Crystal record: SnTaVS6 (P312)

The starting structure is that of SnS2 (P-3m1), with 1/3 of the Sn replaced by V and 1/3 of the Sn replaced by Ta in one ordered arrangement.

Method
PBE+D3(BJ): plane-wave DFT (VASP), gave the structure
r2SCAN: meta-GGA DFT (VASP), at the PBE+D3(BJ) geometry

Computing times, on virtual CPUs of a shared server
Method | k-points | One run
PBE+D3(BJ) (VASP) | 7×7×6 | 2.6 min on 4 CPUs
r2SCAN (VASP) | 7×7×6 | 31 min on 4 CPUs
One run is the wall time to compute the 9-atom cell from scratch, at fixed geometry with those k-points, plus any analysis of its bands, orbitals and charges, which differs between methods.

The density of states is a broadened average over interpolated bands, and can be 20% or more from the value at the Fermi level itself. The formation energy's elemental references include the S8 molecule. The spins were started parallel, and another order may lie lower.

Structure
{"space_group": "P312 (No. 149)", "abc_angstrom": [6.098, 6.098, 5.533], "angles": [90, 90, 120], "sites": [["S", "6l", 0.0175, 0.3262, 0.2576], ["V", "1a", 0, 0, 0], ["Sn", "1e", 0.6667, 0.3333, 0], ["Ta", "1c", 0.3333, 0.6667, 0]]}

Properties
Property | PBE+D3(BJ) | r2SCAN
Formation energy (eV/atom) | −0.793 | n/a
Spin moment per atom (μB) | 0.13 | 0.19
Volume per atom (Å³) | 19.80 | n/a
Density of states at E_F (states/eV per atom) | 0.52 | 0.36

It has no band gap in PBE+D3(BJ), and the states at the Fermi level are mainly V d.